Relaxed structures: CaZn4Si3

In CaZn4Si3, every Ca atom was replaced by Sr, Ba or La. Each began in the structure of CaZn4Si3, and the atoms and the lattice relaxed within its symmetry.

CaZn4Si3 (P4/mmm), relaxed in r2SCAN+SOC (our DFT code):
{"group": "P4/mmm", "cell": {"a": 4.238, "c": 7.759}, "sites": [["Ca", "1a", 0, 0, 0], ["Si", "1b", 0, 0, 0.5], ["Si", "2h", 0.5, 0.5, 0.1509], ["Zn", "4i", 0, 0.5, 0.3198]]}

CaZn4Si3 (P4/mmm), relaxed in optB88-vdW (SIESTA):
{"group": "P4/mmm", "cell": {"a": 4.284, "c": 7.8}, "sites": [["Ca", "1a", 0, 0, 0], ["Si", "1b", 0, 0, 0.5], ["Si", "2h", 0.5, 0.5, 0.1513], ["Zn", "4i", 0, 0.5, 0.3185]]}

SrZn4Si3 (P4/mmm), relaxed in optB88-vdW (SIESTA):
{"group": "P4/mmm", "cell": {"a": 4.373, "c": 7.77}, "sites": [["Si", "1b", 0, 0, 0.5], ["Si", "2h", 0.5, 0.5, 0.1553], ["Sr", "1a", 0, 0, 0], ["Zn", "4i", 0, 0.5, 0.3219]]}

BaZn4Si3 (P4/mmm), relaxed in r2SCAN (our DFT code):
{"group": "P4/mmm", "cell": {"a": 4.427, "c": 7.723}, "sites": [["Ba", "1a", 0, 0, 0], ["Si", "1b", 0, 0, 0.5], ["Si", "2h", 0.5, 0.5, 0.1585], ["Zn", "4i", 0, 0.5, 0.3261]]}

BaZn4Si3 (P4/mmm), relaxed in PBEsol (our DFT code):
{"group": "P4/mmm", "cell": {"a": 4.392, "c": 7.624}, "sites": [["Ba", "1a", 0, 0, 0], ["Si", "1b", 0, 0, 0.5], ["Si", "2h", 0.5, 0.5, 0.1586], ["Zn", "4i", 0, 0.5, 0.3257]]}

BaZn4Si3 (P4/mmm), relaxed in r2SCAN+SOC (our DFT code):
{"group": "P4/mmm", "cell": {"a": 4.427, "c": 7.72}, "sites": [["Ba", "1a", 0, 0, 0], ["Si", "1b", 0, 0, 0.5], ["Si", "2h", 0.5, 0.5, 0.1585], ["Zn", "4i", 0, 0.5, 0.326]]}

BaZn4Si3 (P4/mmm), relaxed in optB88-vdW (SIESTA):
{"group": "P4/mmm", "cell": {"a": 4.478, "c": 7.753}, "sites": [["Ba", "1a", 0, 0, 0], ["Si", "1b", 0, 0, 0.5], ["Si", "2h", 0.5, 0.5, 0.1596], ["Zn", "4i", 0, 0.5, 0.3256]]}

LaZn4Si3 (P4/mmm), relaxed in PBEsol (our DFT code):
{"group": "P4/mmm", "cell": {"a": 4.346, "c": 7.392}, "sites": [["La", "1a", 0, 0, 0], ["Si", "1b", 0, 0, 0.5], ["Si", "2h", 0.5, 0.5, 0.1571], ["Zn", "4i", 0, 0.5, 0.3246]]}

LaZn4Si3 (P4/mmm), relaxed in r2SCAN+SOC (our DFT code):
{"group": "P4/mmm", "cell": {"a": 4.378, "c": 7.463}, "sites": [["La", "1a", 0, 0, 0], ["Si", "1b", 0, 0, 0.5], ["Si", "2h", 0.5, 0.5, 0.1565], ["Zn", "4i", 0, 0.5, 0.3255]]}

LaZn4Si3 (P4/mmm), relaxed in optB88-vdW (SIESTA):
{"group": "P4/mmm", "cell": {"a": 4.421, "c": 7.492}, "sites": [["La", "1a", 0, 0, 0], ["Si", "1b", 0, 0, 0.5], ["Si", "2h", 0.5, 0.5, 0.1577], ["Zn", "4i", 0, 0.5, 0.3236]]}

SrZn4Si3 (P4/mmm), held on the lattice of CaZn4Si3, relaxed in r2SCAN (our DFT code):
{"group": "P4/mmm", "cell": {"a": 4.239, "c": 7.756}, "sites": [["Si", "1b", 0, 0, 0.5], ["Si", "2h", 0.5, 0.5, 0.1532], ["Sr", "1a", 0, 0, 0], ["Zn", "4i", 0, 0.5, 0.3224]]}

SrZn4Si3 (P4/mmm), held on the lattice of CaZn4Si3, relaxed in PBEsol (our DFT code):
{"group": "P4/mmm", "cell": {"a": 4.227, "c": 7.67}, "sites": [["Si", "1b", 0, 0, 0.5], ["Si", "2h", 0.5, 0.5, 0.1539], ["Sr", "1a", 0, 0, 0], ["Zn", "4i", 0, 0.5, 0.3226]]}

SrZn4Si3 (P4/mmm), held on the lattice of CaZn4Si3, relaxed in r2SCAN+SOC (our DFT code):
{"group": "P4/mmm", "cell": {"a": 4.238, "c": 7.757}, "sites": [["Si", "1b", 0, 0, 0.5], ["Si", "2h", 0.5, 0.5, 0.1532], ["Sr", "1a", 0, 0, 0], ["Zn", "4i", 0, 0.5, 0.3224]]}

SrZn4Si3 (P4/mmm), held on the lattice of CaZn4Si3, relaxed in optB88-vdW (SIESTA):
{"group": "P4/mmm", "cell": {"a": 4.285, "c": 7.797}, "sites": [["Si", "1b", 0, 0, 0.5], ["Si", "2h", 0.5, 0.5, 0.1539], ["Sr", "1a", 0, 0, 0], ["Zn", "4i", 0, 0.5, 0.3222]]}
